Computed properties of Cd5Pb2S6Se (R3m)

Cd5Pb2S6Se was derived from Cd5Zn2S6Se (R3m; itself made from CdS by substitution) by replacing Zn by Pb.

The geometry is from r2SCAN (VASP, 450 eV cutoff) under symmetry constraints. Single-point runs followed with the hybrid HSE06 (VASP). Values from PBEsol (VASP) follow a separate relaxation.

Computing times, on virtual CPUs of a shared Intel Xeon server
Method | k-points | One run
r2SCAN (VASP) | 7×7×7 | 6.9 min on 16 CPUs
PBEsol (VASP) | 7×7×7 | 3.6 min on 6 CPUs
r2SCAN+D3(BJ) (VASP) | 7×7×7 | 31 min on 12 CPUs
HSE06 (VASP) | 4×4×4 | 53 min on 16 CPUs
One run is the wall time to compute the 14-atom cell from scratch, at fixed geometry with those k-points, plus any analysis of its bands, orbitals and charges, which differs between methods.

An atom moved by 0.9 Å as the cell relaxed, so its bonds may not be those that it was built with. A machine-learned potential finds that this structure, once disturbed, distorts and gains at least 45 meV per atom. Spin-orbit coupling is left out of the properties listed below, though the crystal holds Pb. The formation energy's elemental references include the S8 molecule.

The crystal is trigonal, R3m (No. 160, hexagonal axes), with a = 4.202 Å, c = 77.885 Å. Its sites are S 3a (0, 0, 0.0435), 3a (0, 0, 0.7537), 3a (0, 0, 0.4634), 3a (0, 0, 0.1732), 3a (0, 0, 0.6100), 3a (0, 0, 0.3202); Pb 3a (0, 0, 0.0042), 3a (0, 0, 0.5706); Se 3a (0, 0, 0.8843); Cd 3a (0, 0, 0.7205), 3a (0, 0, 0.4301), 3a (0, 0, 0.1398), 3a (0, 0, 0.8495), 3a (0, 0, 0.2869).

At 0 K, the machine-learned potential PET-OMat-S+D3(BJ) finds a vibration that is very soft or unstable.

Method | Band gap (eV) | Formation energy (eV/atom) | Volume per atom (Å³) | Harmonic-mean electron mass (m_e)
r2SCAN | 1.30 | −0.668 | 28.36 | 0.985
HSE06 | 1.74 | n/a | n/a | n/a
PBEsol | 0.99 | −0.498 | 27.61 | n/a

In r2SCAN the gap is indirect; the valence edge is mainly S p. AK13 in the program VASP disagrees on the harmonic-mean electron mass, giving 1.526 m_e.